Relaxed structures: TaTi3Si2Ge2

One point defect at a time was put into TaTi3Si2Ge2: Ti vacancy (site 1 of 3); Ta vacancy; Ti-on-Ta antisite. The perfect cell has 32 atoms. Its lattice was held, and the atoms relaxed.

A neutral Ti vacancy (site 1 of 3) in TaTi3Si2Ge2 (Pmmm), 32-atom cell, relaxed in PBE (VASP):
{"group": "Fmmm", "cell": {"a": 9.157, "b": 14.601, "c": 15.085}, "sites": [["Ge", "16m", 0, 0.1167, 0.3802], ["Ge", "16m", 0, 0.1278, 0.1207], ["Si", "16j", 0.25, 0.25, 0.1246], ["Si", "16n", 0.2462, 0, 0.1266], ["Ta", "8c", 0, 0.25, 0.25], ["Ta", "8i", 0, 0, 0.2461], ["Ti", "4a", 0, 0, 0], ["Ti", "8h", 0, 0.2461, 0.5], ["Ti", "16k", 0.25, 0.1258, 0.25], ["Ti", "16o", 0.2469, 0.1252, 0.5]]}

A neutral Ta vacancy in TaTi3Si2Ge2 (Pmmm), 32-atom cell, relaxed in PBE (VASP):
{"group": "Fmmm", "cell": {"a": 9.157, "b": 14.601, "c": 15.085}, "sites": [["Ge", "16m", 0, 0.1169, 0.3772], ["Ge", "16m", 0, 0.1265, 0.1277], ["Si", "16j", 0.25, 0.25, 0.1243], ["Si", "16n", 0.2419, 0, 0.1268], ["Ta", "4a", 0, 0, 0], ["Ta", "8h", 0, 0.2493, 0.5], ["Ti", "8c", 0, 0.25, 0.25], ["Ti", "8i", 0, 0, 0.2476], ["Ti", "16k", 0.25, 0.1254, 0.25], ["Ti", "16o", 0.2458, 0.1253, 0.5]]}

A neutral Ti-on-Ta antisite in TaTi3Si2Ge2 (Pmmm), 32-atom cell, relaxed in PBE (VASP):
{"group": "Fmmm", "cell": {"a": 9.157, "b": 14.601, "c": 15.085}, "sites": [["Ge", "16m", 0, 0.1234, 0.3736], ["Ge", "16m", 0, 0.1252, 0.1279], ["Si", "16j", 0.25, 0.25, 0.1249], ["Si", "16n", 0.2498, 0, 0.1249], ["Ta", "4a", 0, 0, 0], ["Ta", "8h", 0, 0.2497, 0], ["Ti", "4b", 0, 0, 0.5], ["Ti", "8c", 0, 0.25, 0.25], ["Ti", "8i", 0, 0, 0.2495], ["Ti", "16k", 0.25, 0.125, 0.25], ["Ti", "16o", 0.2499, 0.1252, 0]]}
